Relaxed structures: ZrRuNiSi2

In ZrRuNiSi2, every Zr atom was replaced by Ti or Nb. Each began in the structure of ZrRuNiSi2, and the atoms and the lattice relaxed within its symmetry.

ZrRuNiSi2 (I-4m2), relaxed in PBEsol (VASP):
{"group": "I-4m2", "cell": {"a": 3.798, "c": 9.91}, "sites": [["Ni", "2c", 0, 0.5, 0.25], ["Ru", "2d", 0, 0.5, 0.75], ["Si", "4e", 0, 0, 0.3827], ["Zr", "2a", 0, 0, 0]]}

ZrRuNiSi2 (I-4m2), relaxed in LDA (Quantum ESPRESSO):
{"group": "I-4m2", "cell": {"a": 3.77, "c": 9.832}, "sites": [["Ni", "2c", 0, 0.5, 0.25], ["Ru", "2d", 0, 0.5, 0.75], ["Si", "4e", 0, 0, 0.3826], ["Zr", "2a", 0, 0, 0]]}

TiRuNiSi2 (I-4m2), relaxed in PBEsol (VASP):
{"group": "I-4m2", "cell": {"a": 3.727, "c": 9.863}, "sites": [["Ni", "2c", 0, 0.5, 0.25], ["Ru", "2d", 0, 0.5, 0.75], ["Si", "4e", 0, 0, 0.3849], ["Ti", "2a", 0, 0, 0]]}

TiRuNiSi2 (I-4m2), relaxed in LDA (Quantum ESPRESSO):
{"group": "I-4m2", "cell": {"a": 3.698, "c": 9.785}, "sites": [["Ni", "2c", 0, 0.5, 0.25], ["Ru", "2d", 0, 0.5, 0.75], ["Si", "4e", 0, 0, 0.3848], ["Ti", "2a", 0, 0, 0]]}

NbRuNiSi2 (I-4m2), relaxed in PBEsol (VASP):
{"group": "I-4m2", "cell": {"a": 3.685, "c": 10.053}, "sites": [["Nb", "2a", 0, 0, 0], ["Ni", "2c", 0, 0.5, 0.25], ["Ru", "2d", 0, 0.5, 0.75], ["Si", "4e", 0, 0, 0.3857]]}

NbRuNiSi2 (I-4m2), relaxed in LDA (Quantum ESPRESSO):
{"group": "I-4m2", "cell": {"a": 3.661, "c": 9.976}, "sites": [["Nb", "2a", 0, 0, 0], ["Ni", "2c", 0, 0.5, 0.25], ["Ru", "2d", 0, 0.5, 0.75], ["Si", "4e", 0, 0, 0.3855]]}

NbRuNiSi2 (I-4m2), held on the lattice of ZrRuNiSi2, relaxed in PBEsol (VASP):
{"group": "I-4m2", "cell": {"a": 3.798, "c": 9.91}, "sites": [["Nb", "2a", 0, 0, 0], ["Ni", "2c", 0, 0.5, 0.25], ["Ru", "2d", 0, 0.5, 0.75], ["Si", "4e", 0, 0, 0.3833]]}

NbRuNiSi2 (I-4m2), held on the lattice of ZrRuNiSi2, relaxed in LDA (Quantum ESPRESSO):
{"group": "I-4m2", "cell": {"a": 3.77, "c": 9.834}, "sites": [["Nb", "2a", 0, 0, 0], ["Ni", "2c", 0, 0.5, 0.25], ["Ru", "2d", 0, 0.5, 0.75], ["Si", "4e", 0, 0, 0.3831]]}
